Relaxed structures: In2GaAl3N6

In In2GaAl3N6, every Ga atom was replaced by B or Y. Each began in the structure of In2GaAl3N6, and the atoms and the lattice relaxed within its symmetry.

In2BAl3N6 (Cm), unstable to distortion according to a learned potential, relaxed in PBEsol (VASP):
{"group": "Cm", "cell": {"a": 11.717, "b": 3.162, "c": 7.46, "beta": 104.35}, "sites": [["Al", "2a", 0.046, 0.5, 0.1024], ["Al", "2a", 0.1009, 0.5, 0.7263], ["Al", "2a", 0.4522, 0.5, 0.4044], ["B", "2a", 0.3801, 0.5, 0.7663], ["In", "2a", 0.2273, 0, 0.4581], ["In", "2a", 0.2838, 0, 0.0396], ["N", "2a", 0.0889, 0, 0.5898], ["N", "2a", 0.1371, 0, 0.1649], ["N", "2a", 0.2704, 0.5, 0.8502], ["N", "2a", 0.3459, 0.5, 0.555], ["N", "2a", 0.4396, 0, 0.2599], ["N", "2a", 0.4679, 0, 0.8432]]}
